Orthorhombic Y3Pd4Ga4 from first principles

The starting structure is a calculated one from the Alexandria database (agm005706861).

VASP relaxed the cell in r2SCAN, with PBE PAW potentials (Ga_d, Y_sv, Pd), a 500 eV cutoff, Gaussian smearing of 0.1 eV. A copy was also relaxed with PBEsol (GPAW) and the machine-learned potential PET-MAD-S 1.6.

Computing times, on virtual CPUs of a shared Intel Xeon server
Method | k-points | One run
r2SCAN (VASP) | 7×7×7 | not given
r2SCAN (GPAW) | 7×7×7 | 21 min on 8 CPUs
PBEsol (GPAW) | 7×7×7 | 5.5 min on 8 CPUs
mBEEF (VASP) | 7×7×7 | not given
PET-MAD-S 1.6 | n/a | under 1 s on 1 CPU
One run is the wall time to compute the 11-atom cell from scratch, at fixed geometry with those k-points, plus any analysis of its bands, orbitals and charges, which differs between methods.

The density of states is a broadened average over interpolated bands, and can be 20% or more from the value at the Fermi level itself.

Method | Formation energy (eV/atom) | Volume per atom (Å³) | Bulk modulus (GPa) | Density of states within 0.4 eV of E_F (states/eV per atom)
r2SCAN | −0.895 | 18.95 | n/a | 0.53
PBEsol | −0.877 | 18.51 | n/a | 0.56
PET-MAD-S 1.6 | −0.902 | 18.85 | 101 | n/a

It has no band gap in r2SCAN.

At 0 K, PET-MAD-S 1.6 finds no imaginary vibration in a supercell of 22 atoms.

The crystal is orthorhombic (Immm). Its primitive cell in JSON:
{"lattice_angstrom": [[-4.1625, 0.0, 0.0], [0.0, 7.0472, 0.0], [2.0812, -3.5236, -7.105]], "species": ["Ga", "Ga", "Ga", "Ga", "Y", "Y", "Y", "Pd", "Pd", "Pd", "Pd"], "fractional": [[0.6725, 0.9751, 0.3449], [0.3275, 0.0249, 0.6551], [0.6725, 0.3699, 0.3449], [0.3275, 0.6301, 0.6551], [0.0, 0.0, 0.0], [0.1275, 0.6275, 0.255], [0.8725, 0.3725, 0.745], [0.5, 0.6986, 0.0], [0.5, 0.3014, 0.0], [0.7866, 0.7866, 0.5733], [0.2134, 0.2134, 0.4267]]}